Relaxed structures: Ti5CN4

One point defect at a time was put into Ti5CN4: N vacancy (site 1 of 2); Ti vacancy (next to 6 N). The perfect cell has 30 atoms. Its lattice was held, and the atoms relaxed.

A neutral N vacancy (site 1 of 2) in Ti5CN4 (C2/m), 30-atom cell, relaxed in PBEsol (Quantum ESPRESSO):
29
Lattice="-4.4767 -4.9527 0.0002 4.4767 -4.9527 0.0002 0 3.6043 6.3652" pbc="T T T"
Ti -0.009 -4.936 0.007
Ti 2.993 -4.936 0.007
N 0.007 -8.571 0.646
N -1.499 -3.619 0.646
N 1.492 -3.599 0.635
Ti -1.43 -7.273 1.236
Ti -0.062 -2.32 1.236
Ti 1.492 -7.222 1.286
N -0.013 -5.855 1.894
N -1.479 -0.902 1.894
Ti -1.434 -4.465 2.59
Ti 1.492 -4.499 2.572
Ti -0.059 0.488 2.589
C -2.984 -3.163 3.173
C 0.007 -3.14 3.17
C 2.978 -3.14 3.17
Ti -0.012 -6.762 3.807
Ti -1.48 -1.81 3.807
Ti 1.492 -1.838 3.909
N -1.5 -5.397 4.464
N 1.492 -5.391 4.468
N 0.008 -0.445 4.464
Ti -0.031 -4.038 5.088
Ti -1.461 0.915 5.087
Ti 1.492 0.92 5.067
N -1.503 -2.687 5.747
N 1.492 -2.692 5.734
N 0.011 2.266 5.747
Ti -2.984 -1.3 6.271

A neutral N vacancy (site 1 of 2) in Ti5CN4 (C2/m), 30-atom cell, relaxed in LDA (CP2K):
29
Lattice="-4.4415 -4.9131 0 4.4415 -4.9131 0 0 3.5757 6.3145" pbc="T T T"
Ti -0.009 -4.898 0.007
Ti 2.97 -4.898 0.007
N 0.007 -8.502 0.641
N -1.487 -3.589 0.641
N 1.48 -3.569 0.63
Ti -1.421 -7.213 1.227
Ti -0.06 -2.3 1.227
Ti 1.48 -7.164 1.276
N -0.012 -5.808 1.879
N -1.468 -0.895 1.879
Ti 1.48 -4.463 2.55
Ti -1.424 -4.43 2.567
Ti -0.057 0.483 2.567
C -2.961 -3.138 3.148
C 0.006 -3.116 3.145
C 2.955 -3.116 3.145
Ti -0.013 -6.707 3.777
Ti -1.468 -1.794 3.777
Ti 1.48 -1.822 3.875
N -1.488 -5.354 4.428
N 1.48 -5.348 4.433
N 0.008 -0.441 4.428
Ti -0.03 -4.006 5.047
Ti -1.451 0.907 5.047
Ti 1.48 0.912 5.027
N -1.491 -2.665 5.7
N 1.48 -2.671 5.686
N 0.011 2.248 5.7
Ti -2.961 -1.291 6.224

A neutral Ti vacancy (next to 6 N) in Ti5CN4 (C2/m), 30-atom cell, relaxed in PBEsol (Quantum ESPRESSO):
{"group": "C2/m", "cell": {"a": 9.905, "b": 8.953, "c": 7.315, "beta": 119.52}, "sites": [["C", "2c", 0, 0, 0.5], ["C", "4h", 0, 0.3338, 0.5], ["N", "4i", 0.1017, 0.5, 0.9023], ["N", "4i", 0.2063, 0, 0.3111], ["N", "8j", 0.1026, 0.1725, 0.897], ["N", "8j", 0.1996, 0.3328, 0.2973], ["Ti", "4g", 0, 0.3239, 0], ["Ti", "4i", 0.0944, 0.5, 0.3921], ["Ti", "4i", 0.1958, 0, 0.8063], ["Ti", "8j", 0.0972, 0.1641, 0.3956], ["Ti", "8j", 0.208, 0.3385, 0.8011]]}

A neutral Ti vacancy (next to 6 N) in Ti5CN4 (C2/m), 30-atom cell, relaxed in LDA (CP2K):
{"group": "C2/m", "cell": {"a": 9.826, "b": 8.883, "c": 7.257, "beta": 119.52}, "sites": [["C", "2c", 0, 0, 0.5], ["C", "4h", 0, 0.3339, 0.5], ["N", "4i", 0.1017, 0.5, 0.9022], ["N", "4i", 0.2063, 0, 0.3113], ["N", "8j", 0.1026, 0.1726, 0.8969], ["N", "8j", 0.1996, 0.3328, 0.2974], ["Ti", "4g", 0, 0.3239, 0], ["Ti", "4i", 0.0944, 0.5, 0.3919], ["Ti", "4i", 0.1958, 0, 0.8063], ["Ti", "8j", 0.0972, 0.1641, 0.3954], ["Ti", "8j", 0.2082, 0.3386, 0.8012]]}
